Relaxed structures: La6In2Al

Films of La6In2Al with (10-10) faces were cut to different thicknesses. Each has the bulk's composition, and bare surfaces. Indices refer to the conventional cell of the ordered crystal (P-62m). The in-plane lattice was held at the bulk's, and all atoms relaxed.

La6In2Al (P-62m), relaxed in PBEsol:
{"group": "P-62m", "cell": {"a": 8.444, "c": 4.585}, "sites": [["Al", "1b", 0, 0, 0.5], ["In", "2c", "1/3", "2/3", 0], ["La", "3f", 0, 0.2588, 0], ["La", "3g", 0, 0.5908, 0.5]]}

La6In2Al (P-62m), relaxed in r2SCAN+SOC:
{"group": "P-62m", "cell": {"a": 8.585, "c": 4.717}, "sites": [["Al", "1b", 0, 0, 0.5], ["In", "2c", "1/3", "2/3", 0], ["La", "3f", 0, 0.2615, 0], ["La", "3g", 0, 0.5913, 0.5]]}

The (10-10) surface of La6In2Al (P-62m), 7.3 Å film, relaxed in r2SCAN:
9
Lattice="8.5855 0 0 0 4.7149 0 0 0 18.9774" pbc="T T F"
La 2.335 2.357 6.763
In 0.095 0 7.035
La 5.446 0 7.586
La 2.105 0 9.489
Al 4.4 2.357 9.489
La 7.794 2.357 9.489
La 5.446 0 11.391
In 0.095 0 11.942
La 2.335 2.357 12.215

The (10-10) surface of La6In2Al (P-62m), 7.3 Å film, relaxed in PBEsol:
9
Lattice="8.4437 0 0 0 4.5862 0 0 0 18.9774" pbc="T T F"
La 2.344 2.293 6.782
In 0.074 0 7.043
La 5.327 0 7.589
La 2.08 0 9.489
Al 4.303 2.293 9.489
La 7.682 2.293 9.489
La 5.327 0 11.388
In 0.074 0 11.935
La 2.344 2.293 12.196

The (10-10) surface of La6In2Al (P-62m), 7.3 Å film, relaxed in r2SCAN+SOC:
9
Lattice="8.5845 0 0 0 4.7171 0 0 0 18.9774" pbc="T T F"
La 2.32 2.359 6.748
In 0.093 0 7.049
La 5.442 0 7.581
La 2.132 0 9.489
Al 4.404 2.359 9.489
La 7.8 2.359 9.489
La 5.442 0 11.397
In 0.093 0 11.929
La 2.32 2.359 12.23

The (10-10) surface of La6In2Al (P-62m), 14.6 Å film, relaxed in r2SCAN:
18
Lattice="8.5855 0 0 0 4.7149 0 0 0 26.2878" pbc="T T F"
La 1.973 2.357 6.809
La 5.229 0 7.198
In 8.436 0 7.394
Al 4.401 2.357 9.18
La 2.231 0 9.689
La 7.856 2.357 9.665
La 5.674 0 11.048
In 0.157 0 12.191
La 2.677 2.357 12.514
La 6.97 2.357 13.774
In 4.45 0 14.097
La 1.381 0 15.24
La 6.524 0 16.599
La 3.564 2.357 16.623
Al 0.108 2.357 17.108
In 4.143 0 18.894
La 0.936 0 19.09
La 6.266 2.357 19.478

The (10-10) surface of La6In2Al (P-62m), 14.6 Å film, relaxed in PBEsol:
18
Lattice="8.4437 0 0 0 4.5862 0 0 0 26.2878" pbc="T T F"
La 2.061 2.293 6.891
La 5.101 0 7.318
In 8.301 0 7.327
Al 4.318 2.293 9.304
La 7.739 2.293 9.634
La 2.145 0 9.689
La 5.55 0 11.143
In 0.144 0 12.148
La 2.638 2.293 12.492
La 6.86 2.293 13.796
In 4.366 0 14.14
La 1.328 0 15.145
La 6.367 0 16.599
La 3.517 2.293 16.654
Al 0.096 2.293 16.984
La 0.879 0 18.97
In 4.079 0 18.96
La 6.283 2.293 19.396

The (10-10) surface of La6In2Al (P-62m), 14.6 Å film, relaxed in r2SCAN+SOC:
18
Lattice="8.5845 0 0 0 4.7171 0 0 0 26.2878" pbc="T T F"
La 1.981 2.359 6.802
La 5.237 0 7.203
In 8.446 0 7.392
Al 4.399 2.359 9.183
La 2.232 0 9.687
La 7.852 2.359 9.661
La 5.663 0 11.054
In 0.15 0 12.184
La 2.671 2.359 12.514
La 6.964 2.359 13.774
In 4.442 0 14.104
La 1.371 0 15.234
La 6.524 0 16.601
La 3.559 2.359 16.626
Al 0.107 2.359 17.105
In 4.153 0 18.896
La 0.945 0 19.084
La 6.273 2.359 19.486

The (10-10) surface of La6In2Al (P-62m), 21.9 Å film, relaxed in r2SCAN:
27
Lattice="8.5855 0 0 0 4.7149 0 0 0 33.5982" pbc="T T F"
La 1.936 2.357 6.675
La 5.199 0 7.206
In 8.415 0 7.253
Al 4.354 2.357 9.187
La 2.196 0 9.555
La 7.79 2.357 9.565
La 5.559 0 11.127
In 0.101 0 12.007
La 2.63 2.357 12.496
La 6.903 2.357 13.789
In 4.398 0 14.235
La 1.251 0 14.988
La 6.376 0 16.799
Al 0.036 2.357 16.799
La 3.738 2.357 16.799
La 1.251 0 18.61
In 4.398 0 19.363
La 6.903 2.357 19.809
La 2.63 2.357 21.102
In 0.101 0 21.591
La 5.559 0 22.471
La 2.196 0 24.043
La 7.79 2.357 24.033
Al 4.354 2.357 24.412
In 8.415 0 26.345
La 5.199 0 26.392
La 1.936 2.357 26.923

The (10-10) surface of La6In2Al (P-62m), 21.9 Å film, relaxed in PBEsol:
27
Lattice="8.4437 0 0 0 4.5862 0 0 0 33.5982" pbc="T T F"
La 2.058 2.293 6.836
In 8.301 0 7.252
La 5.091 0 7.376
Al 4.271 2.293 9.348
La 2.11 0 9.624
La 7.673 2.293 9.589
La 5.429 0 11.247
In 0.074 0 12.037
La 2.578 2.293 12.524
La 6.792 2.293 13.826
In 4.322 0 14.299
La 1.212 0 14.984
La 6.306 0 16.799
Al 0.051 2.293 16.799
La 3.593 2.293 16.799
La 1.212 0 18.615
In 4.322 0 19.299
La 6.792 2.293 19.772
La 2.578 2.293 21.074
In 0.074 0 21.561
La 5.429 0 22.351
La 2.11 0 23.974
La 7.673 2.293 24.009
Al 4.271 2.293 24.25
La 5.091 0 26.223
In 8.301 0 26.346
La 2.058 2.293 26.763

The (10-10) surface of La6In2Al (P-62m), 21.9 Å film, relaxed in r2SCAN+SOC:
27
Lattice="8.5845 0 0 0 4.7171 0 0 0 33.5982" pbc="T T F"
La 1.941 2.359 6.677
La 5.202 0 7.209
In 8.419 0 7.257
Al 4.352 2.359 9.188
La 2.193 0 9.557
La 7.785 2.359 9.564
La 5.554 0 11.126
In 0.097 0 12.007
La 2.631 2.359 12.493
La 6.903 2.359 13.788
In 4.398 0 14.237
La 1.249 0 14.988
La 6.383 0 16.799
Al 0.039 2.359 16.799
La 3.73 2.359 16.799
La 1.249 0 18.61
In 4.398 0 19.361
La 6.903 2.359 19.81
La 2.631 2.359 21.105
In 0.097 0 21.591
La 5.554 0 22.472
La 2.193 0 24.041
La 7.785 2.359 24.034
Al 4.352 2.359 24.411
In 8.419 0 26.341
La 5.202 0 26.389
La 1.941 2.359 26.922
